Crystal record: Zn2SnTeSe3 (Cm)

This crystal was built from Zn2SnSe4 (P-42m) by replacing 25% of the Se by Te in an ordered pattern.

The geometry is from r2SCAN (500 eV cutoff) under symmetry constraints. Values from the hybrid HSE06 and PBEsol follow a separate relaxation.

Computing times, on virtual CPUs of a shared AMD EPYC server
Method | k-points | One run
r2SCAN | 5×5×5 | 89 s on 1 CPU
PBEsol | 5×5×5 | 52 s on 1 CPU
HSE06 | 3×3×3 | 68 s on 1 CPU
HISS+SOC | 3×3×3 | 3.2 min on 4 CPUs
One run is the wall time to compute the 7-atom cell from scratch, at fixed geometry with those k-points, plus any analysis of its bands, orbitals and charges, which differs between methods. Semilocal runs correct the energies, forces and stresses of HSE06 and HISS+SOC for a coarse k-mesh, and a single run's time leaves them out.

Spin-orbit coupling is left out of the properties listed below, though the crystal holds Te. The HSE06 k-mesh is coarse, which can put its gap about 0.1 eV off.

The crystal is monoclinic (Cm). Its primitive cell in JSON:
{"lattice_angstrom": [[5.7969, 0.0554, -0.0582], [0.0554, 5.7969, 0.0582], [-0.0581, 0.0581, 5.6859]], "species": ["Zn", "Zn", "Te", "Se", "Se", "Se", "Sn"], "fractional": [[0.0062, 0.5074, 0.9948], [0.4926, 0.9938, 0.9948], [0.7868, 0.2132, 0.2665], [0.2325, 0.2442, 0.7462], [0.2296, 0.7704, 0.2476], [0.7558, 0.7675, 0.7462], [0.4964, 0.5036, 0.5039]]}

At 0 K, r2SCAN finds no imaginary vibration at the zone centre. Its r2SCAN energy of mixing from Zn2SnSe4 and Zn2SnTe4 in the P-42m structure is +11 meV/atom.

Property | Method and value
Band gap (eV) | r2SCAN gives 0.49, HSE06 gives 1.00, PBEsol gives 0.00
Formation energy (eV/atom) | r2SCAN gives −0.566, HSE06 gives −0.578, PBEsol gives −0.428
Volume per atom (Å³) | r2SCAN gives 27.29, HSE06 gives 27.59, PBEsol gives 26.38
Bulk modulus (GPa) | PBEsol gives 41

In r2SCAN the gap is direct; the valence edge is mainly Se p and Te p; the conduction edge is mainly Se p and Sn s.